Relaxed structures: Y2FeZnC

One point defect at a time was put into Y2FeZnC: C vacancy; Y-on-Zn antisite. The perfect cell has 30 atoms. Its lattice was held, and the atoms relaxed.

Y2FeZnC (P4/mmm), relaxed in r2SCAN+rVV10:
{"group": "P4/mmm", "cell": {"a": 4.939, "c": 3.628}, "sites": [["C", "1b", 0, 0, 0.5], ["Fe", "1a", 0, 0, 0], ["Y", "2e", 0, 0.5, 0.5], ["Zn", "1c", 0.5, 0.5, 0]]}

A neutral C vacancy in Y2FeZnC (P4/mmm), 30-atom cell, spin-polarized, relaxed in r2SCAN (doubtful):
{"group": "I4/mmm", "cell": {"a": 7.01, "c": 21.803}, "sites": [["C", "2b", 0, 0, 0.5], ["C", "4e", 0, 0, 0.1619], ["C", "4e", 0, 0, 0.332], ["Fe", "4e", 0, 0, 0.0792], ["Fe", "4e", 0, 0, 0.2478], ["Fe", "4e", 0, 0, 0.4162], ["Y", "8h", 0.2495, 0.2495, 0.5], ["Y", "16m", 0.2495, 0.2495, 0.3335], ["Zn", "4d", 0, 0.5, 0.25], ["Zn", "8g", 0, 0.5, 0.082]]}

A neutral C vacancy in Y2FeZnC (P4/mmm), 30-atom cell, spin-polarized, relaxed in PBEsol (doubtful):
{"group": "I4/mmm", "cell": {"a": 6.926, "c": 21.732}, "sites": [["C", "2b", 0, 0, 0.5], ["C", "4e", 0, 0, 0.1631], ["C", "4e", 0, 0, 0.332], ["Fe", "4e", 0, 0, 0.0812], ["Fe", "4e", 0, 0, 0.2478], ["Fe", "4e", 0, 0, 0.4163], ["Y", "8h", 0.2493, 0.2493, 0], ["Y", "16m", 0.2493, 0.2493, 0.3335], ["Zn", "4d", 0, 0.5, 0.25], ["Zn", "8g", 0, 0.5, 0.0826]]}

A neutral C vacancy in Y2FeZnC (P4/mmm), 30-atom cell, spin-polarized, relaxed in r2SCAN+rVV10 (doubtful):
{"group": "I4/mmm", "cell": {"a": 6.985, "c": 21.768}, "sites": [["C", "2b", 0, 0, 0.5], ["C", "4e", 0, 0, 0.1618], ["C", "4e", 0, 0, 0.332], ["Fe", "4e", 0, 0, 0.079], ["Fe", "4e", 0, 0, 0.2477], ["Fe", "4e", 0, 0, 0.4162], ["Y", "8h", 0.2497, 0.2497, 0.5], ["Y", "16m", 0.2495, 0.2495, 0.3335], ["Zn", "4d", 0, 0.5, 0.25], ["Zn", "8g", 0, 0.5, 0.0821]]}

A neutral Y-on-Zn antisite in Y2FeZnC (P4/mmm), 30-atom cell, spin-polarized, relaxed in r2SCAN:
{"group": "I4/mmm", "cell": {"a": 7.01, "c": 21.803}, "sites": [["C", "4d", 0, 0.5, 0.25], ["C", "8g", 0, 0.5, 0.0836], ["Fe", "4c", 0, 0.5, 0], ["Fe", "8g", 0, 0.5, 0.167], ["Y", "2a", 0, 0, 0], ["Y", "8f", 0.25, 0.25, 0.25], ["Y", "16m", 0.2418, 0.2418, 0.4114], ["Zn", "2b", 0, 0, 0.5], ["Zn", "4e", 0, 0, 0.1619], ["Zn", "4e", 0, 0, 0.3291]]}

A neutral Y-on-Zn antisite in Y2FeZnC (P4/mmm), 30-atom cell, spin-polarized, relaxed in PBEsol:
{"group": "I4/mmm", "cell": {"a": 6.926, "c": 21.732}, "sites": [["C", "4d", 0, 0.5, 0.25], ["C", "8g", 0, 0.5, 0.0831], ["Fe", "4c", 0, 0.5, 0], ["Fe", "8g", 0, 0.5, 0.1666], ["Y", "2a", 0, 0, 0], ["Y", "8f", 0.25, 0.25, 0.25], ["Y", "16m", 0.2419, 0.2419, 0.4114], ["Zn", "2b", 0, 0, 0.5], ["Zn", "4e", 0, 0, 0.1624], ["Zn", "4e", 0, 0, 0.3293]]}

A neutral Y-on-Zn antisite in Y2FeZnC (P4/mmm), 30-atom cell, spin-polarized, relaxed in r2SCAN+rVV10:
{"group": "I4/mmm", "cell": {"a": 6.985, "c": 21.768}, "sites": [["C", "4d", 0, 0.5, 0.25], ["C", "8g", 0, 0.5, 0.0835], ["Fe", "4c", 0, 0.5, 0], ["Fe", "8g", 0, 0.5, 0.167], ["Y", "2a", 0, 0, 0], ["Y", "8f", 0.25, 0.25, 0.25], ["Y", "16m", 0.2418, 0.2418, 0.4113], ["Zn", "2b", 0, 0, 0.5], ["Zn", "4e", 0, 0, 0.1621], ["Zn", "4e", 0, 0, 0.3291]]}
